Relaxed structures: Li2ZnCdP2

The amount of Pb in Li2ZnCdP2 was varied, by putting it in place of one Li atom (4-fold site) in cells of 48, 24 and 12 atoms. In each cell the atoms and the lattice relaxed.

Pb substituting for Li (4-fold site) in Li2ZnCdP2 (P-4m2), 6.25% Pb, relaxed in PBE (VASP):
{"group": "I-42m", "cell": {"a": 12.042, "c": 12.099}, "sites": [["Cd", "4d", 0, 0.5, 0.25], ["Cd", "4e", 0, 0, 0.2384], ["Cd", "8i", 0.2425, 0.2425, 0.7429], ["Li", "2a", 0, 0, 0], ["Li", "4c", 0, 0.5, 0], ["Li", "8i", 0.2494, 0.2494, 0.9987], ["Li", "16j", 0.0031, 0.2509, 0.2484], ["P", "8i", 0.1252, 0.1252, 0.886], ["P", "8i", 0.1338, 0.1338, 0.3723], ["P", "16j", 0.1237, 0.3752, 0.1154], ["Pb", "2b", 0, 0, 0.5], ["Zn", "8f", 0, 0.2498, 0], ["Zn", "8g", 0, 0.2633, 0.5]]}

Pb substituting for Li (4-fold site) in Li2ZnCdP2 (P-4m2), 12.5% Pb, relaxed in PBE (VASP):
{"group": "I-4m2", "cell": {"a": 8.645, "c": 12.277}, "sites": [["Cd", "2a", 0, 0, 0], ["Cd", "2b", 0, 0, 0.5], ["Cd", "4f", 0, 0.5, 0.5111], ["Li", "2d", 0, 0.5, 0.75], ["Li", "4e", 0, 0, 0.2504], ["Li", "8g", 0.2484, 0.2484, 0.5], ["P", "8i", 0, 0.2387, 0.3737], ["P", "8i", 0, 0.248, 0.8661], ["Pb", "2c", 0, 0.5, 0.25], ["Zn", "8h", 0.2381, 0.2619, 0.75]]}

Pb substituting for Li (4-fold site) in Li2ZnCdP2 (P-4m2), 25% Pb, relaxed in PBE (VASP):
{"group": "I-42m", "cell": {"a": 6.24, "c": 12.636}, "sites": [["Cd", "4e", 0, 0, 0.2513], ["Li", "2b", 0, 0, 0.5], ["Li", "4d", 0, 0.5, 0.25], ["P", "8i", 0.2366, 0.2366, 0.6227], ["Pb", "2a", 0, 0, 0], ["Zn", "4c", 0, 0.5, 0]]}
